Hf2Zr2Co4ZnCd (C2)

This crystal was derived from HfZrCo2Zn (Imm2) by replacing 50% of the Zn by Cd in an ordered pattern.

How was it computed?
We optimised the atoms and lattice with plane-wave r2SCAN in our DFT code, keeping the symmetry. For comparison we relaxed it with the hybrid HSE06 (our DFT code), PBEsol (our DFT code) and the hybrid HISS+SOC (our DFT code).

Computing times, on virtual CPUs of a shared AMD EPYC server
Method | k-points | One run
r2SCAN (our DFT code) | 7×7×5 | 4.5 min on 1 CPU
r2SCAN (VASP) | 7×7×5 | not given
PBEsol (our DFT code) | 7×7×5 | 2 min on 1 CPU
LAK (VASP) | 7×7×5 | not given
HSE06 (our DFT code) | 7×7×5 | 2.7 min on 8 CPUs
HISS+SOC (our DFT code) | 7×7×5 | 15 min on 16 CPUs
One run is the wall time to compute the 10-atom cell from scratch, at fixed geometry with those k-points, plus any analysis of its bands, orbitals and charges, which differs between methods.

The properties listed below are for a state with no moment on Co. HSE06 tends to make a metal's bands too wide and its moments too large, so a GGA is often nearer to measurement. HISS+SOC tends to make a metal's bands too wide and its moments too large, so a GGA is often nearer to measurement. HISS is a doubly range-separated hybrid on PBE, with exact exchange only at middle range. The density of states is a broadened average over interpolated bands, and can be 20% or more from the value at the Fermi level itself.

Where are the atoms?
The crystal is monoclinic (C2). Its primitive cell in fractional coordinates:
a, b, c = 4.963, 4.963, 6.71 Å; α, β, γ = 81.23°, 98.77°, 84.43°
Co 0.8603 0.5494 0.8683
Co 0.3356 0.0735 0.3491
Co 0.0494 0.3603 0.6317
Co 0.5735 0.8356 0.1509
Cd 0.458 0.958 0.75
Zn 0.957 0.457 0.25
Zr 0.4164 0.4148 0.0075
Zr 0.9148 0.9164 0.4925
Hf 0.0005 0.9969 0.0086
Hf 0.4969 0.5005 0.4914

What is known of its stability?
At 0 K, r2SCAN finds no imaginary vibration at the zone centre.

What does the calculation predict?
Property | r2SCAN | HSE06 | PBEsol | HISS+SOC
Formation energy (eV/atom) | −0.188 | −0.001 | −0.307 | n/a
Volume per atom (Å³) | 16.02 | 16.06 | 15.69 | 15.97
Bulk modulus (GPa) | n/a | n/a | 157 | n/a
Density of states within 0.4 eV of E_F (states/eV per atom) | 0.82 | 0.47 | 0.87 | 0.38
Shear modulus (GPa) | n/a | n/a | 49 | n/a
Debye temperature from elasticity (K) | n/a | n/a | 296 | n/a

It has no band gap in r2SCAN. It has none in HSE06 or HISS+SOC either.